Relaxed structures: SnGeSi2O8

In SnGeSi2O8, every O atom was replaced by S, Se or Te. Each began in the structure of SnGeSi2O8, and the atoms and the lattice relaxed within its symmetry.

SnGeSi2O8 (P3), unstable to distortion according to a learned potential, relaxed in r2SCAN (VASP):
{"group": "P3", "cell": {"a": 5.192, "c": 9.152}, "sites": [["Ge", "1a", 0, 0, 0.9354], ["O", "1a", 0, 0, 0.7476], ["O", "1c", "2/3", "1/3", 0.2306], ["O", "3d", 0.2967, 0.289, 0.5106], ["O", "3d", 0.3469, 0.0738, 0.9958], ["Si", "1a", 0, 0, 0.5723], ["Si", "1c", "2/3", "1/3", 0.0555], ["Sn", "1c", "2/3", "1/3", 0.4394]]}

SnGeSi2O8 (P3), unstable to distortion according to a learned potential, relaxed in PBE (VASP):
{"group": "P3", "cell": {"a": 5.251, "c": 9.214}, "sites": [["Ge", "1a", 0, 0, 0.9359], ["O", "1a", 0, 0, 0.7476], ["O", "1c", "2/3", "1/3", 0.2307], ["O", "3d", 0.2964, 0.2885, 0.5104], ["O", "3d", 0.3472, 0.0744, 0.9957], ["Si", "1a", 0, 0, 0.5722], ["Si", "1c", "2/3", "1/3", 0.0555], ["Sn", "1c", "2/3", "1/3", 0.44]]}

SnGeSi2S8 (P3), unstable to distortion according to a learned potential, relaxed in PBE (VASP):
{"group": "P3", "cell": {"a": 6.174, "c": 11.599}, "sites": [["Ge", "1a", 0, 0, 0.9443], ["S", "1a", 0, 0, 0.7492], ["S", "1c", "2/3", "1/3", 0.2372], ["S", "3d", 0.0092, 0.3581, 0.9939], ["S", "3d", 0.0523, 0.7022, 0.5052], ["Si", "1a", 0, 0, 0.5683], ["Si", "1c", "2/3", "1/3", 0.0568], ["Sn", "1c", "2/3", "1/3", 0.4467]]}

SnGeSi2Se8 (P3), unstable to distortion according to a learned potential, relaxed in PBE (VASP):
{"group": "P3", "cell": {"a": 6.523, "c": 12.528}, "sites": [["Ge", "1a", 0, 0, 0.9443], ["Se", "1a", 0, 0, 0.7482], ["Se", "1c", "2/3", "1/3", 0.2361], ["Se", "3d", 0.0192, 0.3672, 0.9938], ["Se", "3d", 0.0581, 0.6984, 0.5067], ["Si", "1a", 0, 0, 0.5683], ["Si", "1c", "2/3", "1/3", 0.0571], ["Sn", "1c", "2/3", "1/3", 0.4448]]}

SnGeSi2Te8 (P3), unstable to distortion according to a learned potential, relaxed in PBE (VASP):
{"group": "P3", "cell": {"a": 7.077, "c": 14.124}, "sites": [["Ge", "1a", 0, 0, 0.9382], ["Si", "1a", 0, 0, 0.5646], ["Si", "1c", "2/3", "1/3", 0.0534], ["Sn", "1c", "2/3", "1/3", 0.4367], ["Te", "1a", 0, 0, 0.744], ["Te", "1c", "2/3", "1/3", 0.2312], ["Te", "3d", 0.0293, 0.3714, 0.9975], ["Te", "3d", 0.0568, 0.6877, 0.5131]]}
